Relaxed structures: MgZnBi

Sheets with different numbers of (001) layers were taken from layered MgZnBi, stacked as in the bulk. Indices refer to the conventional cell of the ordered crystal (C2/m). On the hexagonal axes of the simpler crystal in which Mg and Zn aren't told apart, (001) is of the type {0001}. Each sheet stands free in vacuum, and its atoms and in-plane lattice relaxed.

A sheet of MgZnBi (C2/m), 1 layer, relaxed in rVV10:
6
Lattice="4.8821 -0.0828 0 -2.3693 4.2695 0 0 0 17.756" pbc="T T F"
Bi 3.575 0.702 6.585
Zn 1.158 2.153 7.641
Mg -1.259 3.603 8.06
Mg 3.575 0.702 9.696
Zn 1.158 2.153 10.115
Bi -1.259 3.603 11.171

A sheet of MgZnBi (C2/m), 2 layers, relaxed in rVV10:
12
Lattice="4.8244 -0.0587 0 -2.3209 4.2299 0 0 0 25.1663" pbc="T T F"
Bi 3.465 0.757 6.518
Zn 1.084 2.186 7.574
Mg -1.302 3.618 8.066
Mg 3.438 0.773 9.675
Zn 1.051 2.206 10.079
Bi -1.327 3.633 11.244
Bi 3.442 0.771 13.922
Zn 1.064 2.198 15.088
Mg -1.324 3.632 15.492
Mg 3.416 0.787 17.1
Zn 1.03 2.219 17.593
Bi -1.351 3.648 18.648

A sheet of MgZnBi (C2/m), 3 layers, relaxed in rVV10:
18
Lattice="4.8266 -0.048 0 -2.3124 4.2368 0 0 0 32.5767" pbc="T T F"
Bi 3.432 0.789 6.531
Zn 1.056 2.215 7.572
Mg -1.33 3.647 8.067
Mg 3.392 0.813 9.684
Zn 1.003 2.247 10.071
Bi -1.37 3.671 11.238
Bi 3.37 0.826 13.899
Zn 0.995 2.252 15.036
Mg -1.393 3.685 15.474
Mg 3.325 0.854 17.102
Zn 0.936 2.287 17.541
Bi -1.439 3.712 18.678
Bi 3.301 0.867 21.339
Zn 0.928 2.292 22.506
Mg -1.461 3.726 22.893
Mg 3.261 0.891 24.51
Zn 0.875 2.324 25.005
Bi -1.501 3.75 26.045
